Relaxed structures: Pd8Sn3Pb

A uniaxial stress strained Pd8Sn3Pb along [100]. Positive strain is tensile. Indices refer to the conventional cell of the ordered crystal (Pm). The atoms and the rest of the lattice relaxed, so that the only stress is the imposed one.

Pd8Sn3Pb (Pm), relaxed in r2SCAN (VASP):
{"group": "Pm", "cell": {"a": 5.749, "b": 4.348, "c": 8.257, "beta": 90.47}, "sites": [["Pb", "1b", 0.7063, 0.5, 0.6133], ["Pd", "1a", 0.3285, 0, 0.0619], ["Pd", "1a", 0.436, 0, 0.7135], ["Pd", "1a", 0.8391, 0, 0.4325], ["Pd", "1a", 0.9473, 0, 0.7985], ["Pd", "1b", 0.0501, 0.5, 0.2052], ["Pd", "1b", 0.179, 0.5, 0.5562], ["Pd", "1b", 0.5473, 0.5, 0.2872], ["Pd", "1b", 0.6659, 0.5, 0.9459], ["Sn", "1a", 0.3014, 0, 0.3872], ["Sn", "1a", 0.795, 0, 0.1117], ["Sn", "1b", 0.2041, 0.5, 0.887]]}

Pd8Sn3Pb (Pm), -1% uniaxial strain along [100], relaxed in r2SCAN (VASP):
{"group": "Pm", "cell": {"a": 5.697, "b": 4.373, "c": 8.263, "beta": 90.36}, "sites": [["Pb", "1b", 0.7056, 0.5, 0.6136], ["Pd", "1a", 0.3267, 0, 0.0609], ["Pd", "1a", 0.4365, 0, 0.7135], ["Pd", "1a", 0.8358, 0, 0.4332], ["Pd", "1a", 0.9467, 0, 0.7977], ["Pd", "1b", 0.0503, 0.5, 0.2061], ["Pd", "1b", 0.1812, 0.5, 0.5556], ["Pd", "1b", 0.5474, 0.5, 0.2868], ["Pd", "1b", 0.6682, 0.5, 0.9469], ["Sn", "1a", 0.3023, 0, 0.387], ["Sn", "1a", 0.7966, 0, 0.1118], ["Sn", "1b", 0.2027, 0.5, 0.887]]}

Pd8Sn3Pb (Pm), -1% uniaxial strain along [100], relaxed in PBEsol (VASP):
{"group": "Pm", "cell": {"a": 5.599, "b": 4.355, "c": 8.205, "beta": 90.43}, "sites": [["Pb", "1b", 0.7017, 0.5, 0.6127], ["Pd", "1a", 0.3245, 0, 0.061], ["Pd", "1a", 0.4363, 0, 0.7165], ["Pd", "1a", 0.8344, 0, 0.4338], ["Pd", "1a", 0.9444, 0, 0.7936], ["Pd", "1b", 0.0519, 0.5, 0.2096], ["Pd", "1b", 0.1814, 0.5, 0.5559], ["Pd", "1b", 0.5497, 0.5, 0.2841], ["Pd", "1b", 0.6703, 0.5, 0.9462], ["Sn", "1a", 0.3065, 0, 0.3879], ["Sn", "1a", 0.8002, 0, 0.111], ["Sn", "1b", 0.1986, 0.5, 0.8878]]}

Pd8Sn3Pb (Pm), -2% uniaxial strain along [100], relaxed in r2SCAN (VASP):
{"group": "Pm", "cell": {"a": 5.64, "b": 4.398, "c": 8.275, "beta": 90.25}, "sites": [["Pb", "1b", 0.7049, 0.5, 0.6141], ["Pd", "1a", 0.325, 0, 0.0597], ["Pd", "1a", 0.4362, 0, 0.7129], ["Pd", "1a", 0.8327, 0, 0.4342], ["Pd", "1a", 0.9455, 0, 0.7974], ["Pd", "1b", 0.0512, 0.5, 0.2065], ["Pd", "1b", 0.183, 0.5, 0.5548], ["Pd", "1b", 0.5483, 0.5, 0.2869], ["Pd", "1b", 0.6705, 0.5, 0.9479], ["Sn", "1a", 0.3032, 0, 0.3864], ["Sn", "1a", 0.7982, 0, 0.1123], ["Sn", "1b", 0.2013, 0.5, 0.8867]]}

Pd8Sn3Pb (Pm), -2% uniaxial strain along [100], relaxed in PBEsol (VASP):
{"group": "Pm", "cell": {"a": 5.542, "b": 4.376, "c": 8.222, "beta": 90.32}, "sites": [["Pb", "1b", 0.701, 0.5, 0.614], ["Pd", "1a", 0.3237, 0, 0.0591], ["Pd", "1a", 0.4349, 0, 0.7151], ["Pd", "1a", 0.8322, 0, 0.4356], ["Pd", "1a", 0.9423, 0, 0.7944], ["Pd", "1b", 0.0537, 0.5, 0.2091], ["Pd", "1b", 0.1825, 0.5, 0.5542], ["Pd", "1b", 0.5516, 0.5, 0.285], ["Pd", "1b", 0.6718, 0.5, 0.948], ["Sn", "1a", 0.3071, 0, 0.3865], ["Sn", "1a", 0.8016, 0, 0.1124], ["Sn", "1b", 0.1975, 0.5, 0.8866]]}

Pd8Sn3Pb (Pm), -3% uniaxial strain along [100], relaxed in r2SCAN (VASP) (doubtful: two programs disagree under PBEsol):
{"group": "Pm", "cell": {"a": 5.582, "b": 4.419, "c": 8.294, "beta": 90.16}, "sites": [["Pb", "1b", 0.704, 0.5, 0.6152], ["Pd", "1a", 0.324, 0, 0.0581], ["Pd", "1a", 0.4349, 0, 0.7118], ["Pd", "1a", 0.8305, 0, 0.4357], ["Pd", "1a", 0.9432, 0, 0.798], ["Pd", "1b", 0.053, 0.5, 0.2064], ["Pd", "1b", 0.1843, 0.5, 0.5533], ["Pd", "1b", 0.5502, 0.5, 0.2874], ["Pd", "1b", 0.6721, 0.5, 0.9495], ["Sn", "1a", 0.3042, 0, 0.3852], ["Sn", "1a", 0.7998, 0, 0.1136], ["Sn", "1b", 0.1999, 0.5, 0.8858]]}

Pd8Sn3Pb (Pm), -3% uniaxial strain along [100], relaxed in PBEsol (VASP) (doubtful: two programs disagree under PBEsol):
{"group": "Pm", "cell": {"a": 5.486, "b": 4.395, "c": 8.248, "beta": 90.28}, "sites": [["Pb", "1b", 0.6998, 0.5, 0.6161], ["Pd", "1a", 0.3236, 0, 0.0566], ["Pd", "1a", 0.4312, 0, 0.713], ["Pd", "1a", 0.831, 0, 0.4382], ["Pd", "1a", 0.9383, 0, 0.7962], ["Pd", "1b", 0.0574, 0.5, 0.2077], ["Pd", "1b", 0.1828, 0.5, 0.5516], ["Pd", "1b", 0.5555, 0.5, 0.2866], ["Pd", "1b", 0.6727, 0.5, 0.9504], ["Sn", "1a", 0.3082, 0, 0.3843], ["Sn", "1a", 0.8033, 0, 0.1147], ["Sn", "1b", 0.1962, 0.5, 0.8847]]}

Pd8Sn3Pb (Pm), -3% uniaxial strain along [100], other dimensions held, relaxed in r2SCAN (VASP):
{"group": "Pm", "cell": {"a": 5.582, "b": 4.345, "c": 8.257, "beta": 90.46}, "sites": [["Pb", "1b", 0.7018, 0.5, 0.6136], ["Pd", "1a", 0.3253, 0, 0.0604], ["Pd", "1a", 0.4341, 0, 0.7155], ["Pd", "1a", 0.8341, 0, 0.4339], ["Pd", "1a", 0.9424, 0, 0.7953], ["Pd", "1b", 0.0538, 0.5, 0.2085], ["Pd", "1b", 0.1814, 0.5, 0.5551], ["Pd", "1b", 0.5515, 0.5, 0.285], ["Pd", "1b", 0.6699, 0.5, 0.9469], ["Sn", "1a", 0.3065, 0, 0.3867], ["Sn", "1a", 0.8008, 0, 0.1121], ["Sn", "1b", 0.1984, 0.5, 0.887]]}

Pd8Sn3Pb (Pm), -3% uniaxial strain along [100], other dimensions held, relaxed in PBEsol (VASP):
{"group": "Pm", "cell": {"a": 5.486, "b": 4.327, "c": 8.199, "beta": 90.56}, "sites": [["Pb", "1b", 0.6978, 0.5, 0.6137], ["Pd", "1a", 0.3247, 0, 0.0597], ["Pd", "1a", 0.4317, 0, 0.7171], ["Pd", "1a", 0.8343, 0, 0.4357], ["Pd", "1a", 0.9388, 0, 0.7929], ["Pd", "1b", 0.0569, 0.5, 0.2104], ["Pd", "1b", 0.1803, 0.5, 0.5543], ["Pd", "1b", 0.5554, 0.5, 0.2835], ["Pd", "1b", 0.6708, 0.5, 0.9471], ["Sn", "1a", 0.3104, 0, 0.3867], ["Sn", "1a", 0.8042, 0, 0.1123], ["Sn", "1b", 0.1947, 0.5, 0.8867]]}
